Cubic Mg2ScAg from first principles

This crystal was built from Mg2ScPd (F-43m) by replacing Pd by Ag.

Structure relaxed by r2SCAN in a DFT program. Relaxed separately: the hybrid HSE06 and PBEsol.

Computing times, on virtual CPUs of a shared AMD EPYC server
Method | k-points | One run
r2SCAN | 9×9×9 | 25 s on 1 CPU
PBEsol | 9×9×9 | 18 s on 1 CPU
r2SCAN+SOC | 9×9×9 | 29 s on 1 CPU
HSE06 | 7×7×7 | 36 s on 2 CPUs
One run is the wall time to compute the 4-atom cell from scratch, at fixed geometry with those k-points, plus any analysis of its bands, orbitals and charges, which differs between methods.

The plasma energy is the unscreened one, from the bands' slopes on the Fermi surface, which was sampled on a fine grid of its own, and not on the k-mesh. It is not the plasmon's energy, which is shifted by transitions between bands. Among metals that have been measured, Drude fits to optical data mostly come within 10% of such values for simple and noble metals. They are up to about 40% lower for transition metals and their compounds, and lower still for strongly correlated ones. The resistivity is only the part that phonons cause in a perfect, ordered crystal, by the Boltzmann equation with harmonic phonons and no thermal expansion. In tests, half of 74 compounds measured 1.1 to 2 times r2SCAN's value, or 1.2 to 2.1 times PBEsol's, in part from their defects. A quarter measured more, carbides often several times as much, and a few about a third less than was computed. HSE06 tends to make a metal's bands too wide and its moments too large, so a GGA is often nearer to measurement.

{"space_group": "F-43m (No. 216)", "abc_angstrom": [6.847, 6.847, 6.847], "angles": [90, 90, 90], "sites": [["Mg", "4b", 0, 0, 0.5], ["Mg", "4c", 0.25, 0.25, 0.25], ["Sc", "4a", 0, 0, 0], ["Ag", "4d", 0.25, 0.25, 0.75]]}

Property | r2SCAN | HSE06 | PBEsol
Formation energy (eV/atom) | −0.152 | −0.145 | −0.166
Volume per atom (Å³) | 20.06 | 20.34 | 19.59
Resistivity from phonons at 300 K (mean over directions), in μΩ cm | 18.7 | n/a | 19.9
Drude plasma energy (mean over directions), in eV | 3.90 | n/a | 3.77

It has no band gap in r2SCAN, and the states at the Fermi level are mainly Sc d. It has none in HSE06 either.

At 0 K, r2SCAN finds no imaginary vibration in a supercell of 256 atoms.